Relaxed structures: Sc2O3

In Sc2O3, one Sc atom in 12 (site 3 of 3) was replaced by Fe or Pd. All runs used one cell of 30 atoms, in which the atoms and the lattice relaxed.

Sc2O3 (C2/m), relaxed in HISS:
{"group": "C2/m", "cell": {"a": 13.192, "b": 3.185, "c": 7.966, "beta": 100.55}, "sites": [["O", "2a", 0, 0, 0], ["O", "4i", 0.0336, 0, 0.659], ["O", "4i", 0.1254, 0.5, 0.2797], ["O", "4i", 0.1737, 0.5, 0.9657], ["O", "4i", 0.21, 0.5, 0.6213], ["Sc", "4i", 0.0314, 0.5, 0.816], ["Sc", "4i", 0.1364, 0, 0.487], ["Sc", "4i", 0.1916, 0, 0.1365]]}

Fe substituting for Sc (site 3 of 3) in Sc2O3 (C2/m), 1 in 12, spin-polarized, relaxed in HSE06:
30
Lattice="-0.0004 -6.3675 0.0019 6.579 -1.5914 -0.0292 -1.4948 3.1813 7.8273" pbc="T T T"
O 4.327 -6.354 0.332
O 4.231 -3.194 0.25
Sc 2.287 -3.183 1.034
Sc 2.344 -6.365 1.079
Sc 5.895 -3.185 1.393
Fe 5.907 -6.375 1.457
O 1.193 -4.778 2.147
O 1.223 -1.593 2.188
O 5.614 -4.829 2.596
O 5.606 -1.544 2.597
O 3.249 -3.194 2.942
O 3.203 0.008 2.982
Sc 1.056 -3.186 3.804
Sc 1.058 -0.002 3.808
Sc 4.021 -4.781 3.995
Sc 4.009 -1.589 3.995
O 1.806 -4.773 4.865
O 1.83 -1.597 4.854
O -0.57 -3.165 5.128
O -0.567 -0.02 5.134
O 3.829 -3.182 5.636
O 3.854 -0.004 5.624
Sc -0.83 -1.596 6.417
Sc -0.781 1.594 6.363
Sc 2.783 -1.599 6.754
Sc 2.815 1.596 6.774
O 0.861 -1.626 7.547
O 0.876 1.623 7.555
O -1.431 0.026 7.816
O 5.067 1.568 7.762

Fe substituting for Sc (site 3 of 3) in Sc2O3 (C2/m), 1 in 12, spin-polarized, relaxed in PBEsol:
30
Lattice="-0.0007 -6.3531 0.0012 6.5373 -1.5875 -0.0333 -1.4899 3.1749 7.8101" pbc="T T T"
O 4.313 -6.337 0.337
O 4.198 -3.19 0.253
Sc 2.266 -3.175 1.027
Sc 2.329 -6.351 1.076
Sc 5.869 -3.177 1.367
Fe 5.848 -6.36 1.487
O 1.188 -4.77 2.135
O 1.23 -1.585 2.179
O 5.589 -4.809 2.593
O 5.578 -1.549 2.594
O 3.222 -3.189 2.936
O 3.191 0.012 2.973
Sc 1.042 -3.175 3.785
Sc 1.039 -0.004 3.789
Sc 3.994 -4.766 3.996
Sc 3.979 -1.587 3.996
O 1.813 -1.591 4.839
O 1.772 -4.765 4.856
O -0.583 -3.146 5.105
O -0.585 -0.03 5.11
O 3.784 -3.176 5.624
O 3.818 -0.002 5.609
Sc -0.762 1.591 6.333
Sc -0.84 -1.592 6.416
Sc 2.765 -1.593 6.737
Sc 2.802 1.59 6.76
O 0.854 -1.626 7.526
O 0.878 1.626 7.536
O 5.033 1.541 7.722
O -1.413 0.05 7.784

Fe substituting for Sc (site 3 of 3) in Sc2O3 (C2/m), 1 in 12, spin-polarized, relaxed in r2SCAN:
30
Lattice="-0.0004 -6.3744 0.0017 6.5851 -1.5931 -0.0286 -1.4954 3.1849 7.8409" pbc="T T T"
O 4.336 -6.36 0.339
O 4.233 -3.198 0.256
Sc 2.287 -3.187 1.036
Sc 2.346 -6.372 1.082
Sc 5.902 -3.189 1.391
Fe 5.908 -6.382 1.468
O 1.196 -4.784 2.149
O 1.228 -1.594 2.19
O 5.623 -4.834 2.603
O 5.614 -1.545 2.604
O 3.254 -3.198 2.947
O 3.21 0.009 2.987
Sc 1.053 -3.188 3.807
Sc 1.054 -0.002 3.81
Sc 4.027 -4.785 4.007
Sc 4.015 -1.591 4.007
O 1.801 -4.779 4.876
O 1.83 -1.598 4.863
O -0.574 -3.165 5.132
O -0.573 -0.023 5.138
O 3.828 -3.187 5.647
O 3.856 -0.003 5.635
Sc -0.832 -1.597 6.433
Sc -0.775 1.596 6.37
Sc 2.788 -1.601 6.766
Sc 2.82 1.597 6.787
O 0.864 -1.629 7.557
O 0.881 1.627 7.566
O -1.429 0.032 7.826
O 5.074 1.564 7.772

Fe substituting for Sc (site 3 of 3) in Sc2O3 (C2/m), 1 in 12, spin-polarized, relaxed in r2SCAN+rVV10:
30
Lattice="-0.0003 -6.3601 0.0017 6.5637 -1.5897 -0.0262 -1.4878 3.178 7.8245" pbc="T T T"
O 4.32 -6.347 0.341
O 4.22 -3.19 0.258
Sc 2.279 -3.18 1.036
Sc 2.336 -6.358 1.08
Sc 5.879 -3.181 1.395
Fe 5.891 -6.367 1.461
O 1.196 -4.772 2.146
O 1.227 -1.591 2.187
O 5.608 -4.825 2.602
O 5.6 -1.54 2.603
O 3.247 -3.191 2.939
O 3.201 0.009 2.981
Sc 1.049 -3.181 3.796
Sc 1.05 -0.002 3.8
Sc 4.016 -4.775 4.003
Sc 4.004 -1.587 4.002
O 1.794 -4.768 4.869
O 1.823 -1.594 4.856
O -0.572 -3.158 5.119
O -0.572 -0.023 5.126
O 3.817 -3.18 5.636
O 3.843 -0.002 5.625
Sc -0.824 -1.594 6.417
Sc -0.767 1.593 6.356
Sc 2.785 -1.597 6.754
Sc 2.813 1.594 6.772
O 0.864 -1.625 7.541
O 0.88 1.622 7.55
O -1.425 0.03 7.81
O 5.063 1.563 7.761

Fe substituting for Sc (site 3 of 3) in Sc2O3 (C2/m), 1 in 12, spin-polarized, relaxed in HISS:
30
Lattice="-0.0003 -6.3577 0.0017 6.5586 -1.5891 -0.025 -1.4853 3.1767 7.8121" pbc="T T T"
O 4.316 -6.344 0.334
O 4.219 -3.189 0.25
Sc 2.277 -3.179 1.035
Sc 2.334 -6.355 1.079
Sc 5.871 -3.18 1.395
Fe 5.886 -6.364 1.457
O 1.185 -4.771 2.145
O 1.216 -1.591 2.186
O 5.595 -4.825 2.592
O 5.588 -1.538 2.594
O 3.236 -3.189 2.938
O 3.188 0.008 2.979
Sc 1.057 -3.181 3.796
Sc 1.059 -0.002 3.8
Sc 4.009 -4.774 3.992
Sc 3.998 -1.586 3.991
O 1.832 -1.595 4.847
O 1.81 -4.766 4.858
O -0.563 -3.162 5.117
O -0.56 -0.019 5.124
O 3.826 -3.177 5.627
O 3.849 -0.004 5.615
Sc -0.816 -1.593 6.402
Sc -0.771 1.592 6.353
Sc 2.782 -1.597 6.743
Sc 2.812 1.594 6.762
O 0.863 -1.623 7.535
O 0.878 1.621 7.543
O -1.422 0.024 7.802
O 5.057 1.567 7.752

Pd substituting for Sc (site 3 of 3) in Sc2O3 (C2/m), 1 in 12, spin-polarized, relaxed in HSE06:
30
Lattice="-0.0114 -6.3937 0.0441 6.5803 -1.5865 -0.024 -1.4967 3.1399 7.8329" pbc="T T T"
O 4.221 -3.18 0.261
O 4.283 -6.345 0.358
Sc 2.354 -6.387 1.147
Sc 2.292 -3.164 1.053
Pd 6.004 -6.419 1.344
Sc 5.883 -3.23 1.431
O 1.195 -4.837 2.239
O 1.236 -1.623 2.186
O 5.632 -4.884 2.627
O 5.63 -1.687 2.707
O 3.23 -3.254 2.972
O 3.204 -0.028 2.999
Sc 1.041 -3.241 3.847
Sc 1.025 -0.05 3.824
Sc 4.016 -4.839 4.03
Sc 4.015 -1.628 4.009
O 1.781 -4.821 4.92
O 1.8 -1.636 4.887
O -0.596 -3.201 5.166
O -0.558 -0.043 5.19
O 3.847 -0.022 5.633
O 3.816 -3.211 5.679
Sc -0.841 -1.613 6.444
Sc -0.782 1.574 6.366
Sc 2.752 -1.63 6.769
Sc 2.801 1.569 6.77
O 0.829 -1.675 7.608
O 0.872 1.606 7.569
O 5.014 -4.825 7.825
O -1.415 0.063 7.79

Pd substituting for Sc (site 3 of 3) in Sc2O3 (C2/m), 1 in 12, spin-polarized, relaxed in PBEsol:
30
Lattice="-0.009 -6.371 0.0397 6.5479 -1.5833 -0.0202 -1.4845 3.1347 7.8154" pbc="T T T"
O 4.197 -3.173 0.267
O 4.262 -6.325 0.358
Sc 2.345 -6.37 1.146
Sc 2.282 -3.16 1.054
Pd 5.992 -6.396 1.326
Sc 5.849 -3.219 1.436
O 1.219 -4.814 2.236
O 1.239 -1.615 2.182
O 5.622 -4.871 2.634
O 5.618 -1.668 2.705
O 3.231 -3.239 2.963
O 3.197 -0.024 2.996
Sc 1.032 -3.224 3.83
Sc 1.02 -0.046 3.81
Sc 4.006 -4.818 4.031
Sc 4.002 -1.619 4.014
O 1.759 -4.802 4.914
O 1.794 -1.626 4.875
O -0.599 -3.175 5.144
O -0.57 -0.046 5.167
O 3.825 -0.019 5.624
O 3.786 -3.201 5.666
Sc -0.763 1.576 6.34
Sc -0.844 -1.603 6.441
Sc 2.743 -1.62 6.753
Sc 2.791 1.564 6.757
O 0.831 -1.67 7.586
O 0.874 1.601 7.552
O -1.409 0.077 7.762
O 5.004 1.548 7.752

Pd substituting for Sc (site 3 of 3) in Sc2O3 (C2/m), 1 in 12, spin-polarized, relaxed in r2SCAN:
30
Lattice="-0.0093 -6.401 0.0385 6.5892 -1.5905 -0.0217 -1.4951 3.151 7.8514" pbc="T T T"
O 4.227 -3.186 0.265
O 4.285 -6.356 0.354
Sc 2.355 -6.399 1.145
Sc 2.299 -3.172 1.058
Pd 6.018 -6.424 1.339
Sc 5.889 -3.231 1.436
O 1.212 -4.837 2.244
O 1.242 -1.622 2.19
O 5.647 -4.882 2.643
O 5.643 -1.685 2.716
O 3.242 -3.254 2.977
O 3.215 -0.023 3.004
Sc 1.04 -3.238 3.85
Sc 1.026 -0.045 3.831
Sc 4.028 -4.841 4.04
Sc 4.026 -1.626 4.024
O 1.778 -4.823 4.93
O 1.805 -1.633 4.897
O -0.594 -3.194 5.173
O -0.562 -0.041 5.197
O 3.853 -0.018 5.647
O 3.82 -3.214 5.691
Sc -0.774 1.582 6.376
Sc -0.842 -1.61 6.461
Sc 2.761 -1.626 6.783
Sc 2.806 1.574 6.784
O 0.835 -1.672 7.62
O 0.877 1.61 7.584
O -1.421 0.071 7.801
O 5.044 1.56 7.794

Pd substituting for Sc (site 3 of 3) in Sc2O3 (C2/m), 1 in 12, spin-polarized, relaxed in r2SCAN+rVV10:
30
Lattice="-0.008 -6.3866 0.0357 6.5664 -1.5882 -0.0191 -1.4866 3.1476 7.8371" pbc="T T T"
O 4.212 -3.18 0.268
O 4.272 -6.344 0.357
Sc 2.346 -6.387 1.142
Sc 2.289 -3.168 1.056
Pd 6.002 -6.41 1.335
Sc 5.866 -3.223 1.437
O 1.215 -4.823 2.239
O 1.239 -1.618 2.188
O 5.629 -4.873 2.641
O 5.626 -1.675 2.712
O 3.236 -3.244 2.969
O 3.205 -0.022 3
Sc 1.038 -3.227 3.839
Sc 1.025 -0.042 3.823
Sc 4.017 -4.828 4.035
Sc 4.015 -1.62 4.02
O 1.772 -4.81 4.923
O 1.8 -1.627 4.891
O -0.59 -3.183 5.158
O -0.561 -0.039 5.182
O 3.841 -0.016 5.638
O 3.808 -3.206 5.68
Sc -0.832 -1.605 6.447
Sc -0.764 1.582 6.362
Sc 2.76 -1.62 6.772
Sc 2.801 1.573 6.774
O 0.837 -1.667 7.604
O 0.877 1.608 7.57
O -1.416 0.073 7.785
O 5.031 1.555 7.78

Pd substituting for Sc (site 3 of 3) in Sc2O3 (C2/m), 1 in 12, spin-polarized, relaxed in HISS:
30
Lattice="-0.0103 -6.3818 0.0435 6.5609 -1.5846 -0.0193 -1.4871 3.1349 7.8155" pbc="T T T"
O 4.211 -3.173 0.261
O 4.275 -6.336 0.363
Sc 2.345 -6.375 1.145
Sc 2.285 -3.16 1.055
Pd 5.982 -6.408 1.35
Sc 5.861 -3.223 1.433
O 1.184 -4.826 2.231
O 1.229 -1.624 2.186
O 5.61 -4.881 2.619
O 5.611 -1.679 2.699
O 3.219 -3.247 2.968
O 3.186 -0.028 2.996
Sc 1.044 -3.234 3.836
Sc 1.028 -0.048 3.816
Sc 4.006 -4.831 4.024
Sc 4.005 -1.624 4.004
O 1.787 -4.811 4.909
O 1.803 -1.634 4.88
O -0.587 -3.197 5.153
O -0.551 -0.039 5.177
O 3.843 -0.022 5.625
O 3.816 -3.207 5.668
Sc -0.822 -1.609 6.423
Sc -0.774 1.573 6.357
Sc 2.757 -1.627 6.758
Sc 2.798 1.567 6.755
O 0.835 -1.671 7.594
O 0.873 1.602 7.555
O 5.015 -4.811 7.82
O -1.412 0.055 7.774
